Relaxed structures: CoNi2

The outermost plane of Ni on both faces of a (0001) film of CoNi2 was replaced by Cu, Ru or Pt. The film has 6 atoms in its cell. They relaxed, at the in-plane lattice that an earlier step gave it.

A (0001) film of CoNi2, about 12 Å thick ({111} on the underlying cubic axes), spin-polarized, relaxed in PBEsol (VASP):
6
Lattice="2.4521 0 0 -1.2261 2.1236 0 0 0 22.9838" pbc="T T F"
Ni 1.226 0.708 6.53
Co 0 0 8.488
Ni 0 1.416 10.478
Ni 1.226 0.708 12.505
Co 0 0 14.496
Ni 0 1.416 16.454

A (0001) film of CoNi2, about 12 Å thick ({111} on the underlying cubic axes), with Cu for the outermost Ni, spin-polarized, relaxed in PBEsol (VASP):
6
Lattice="2.4521 0 0 -1.2261 2.1236 0 0 0 22.9671" pbc="T T F"
Cu 1.226 0.708 6.436
Co 0 0 8.506
Ni 0 1.416 10.469
Ni 1.226 0.708 12.498
Co 0 0 14.461
Cu 0 1.416 16.531

A (0001) film of CoNi2, about 12 Å thick ({111} on the underlying cubic axes), with Ru for the outermost Ni, spin-polarized, relaxed in PBEsol (VASP):
6
Lattice="2.4521 0 0 -1.2261 2.1236 0 0 0 22.9671" pbc="T T F"
Ru 1.226 0.708 6.401
Co 0 0 8.478
Ni 0 1.416 10.471
Ni 1.226 0.708 12.497
Co 0 0 14.49
Ru 0 1.416 16.566

A (0001) film of CoNi2, about 12 Å thick ({111} on the underlying cubic axes), with Pt for the outermost Ni, spin-polarized, relaxed in PBEsol (VASP):
6
Lattice="2.4521 0 0 -1.2261 2.1236 0 0 0 22.9671" pbc="T T F"
Pt 1.226 0.708 6.264
Co 0 0 8.501
Ni 0 1.416 10.467
Ni 1.226 0.708 12.5
Co 0 0 14.466
Pt 0 1.416 16.704
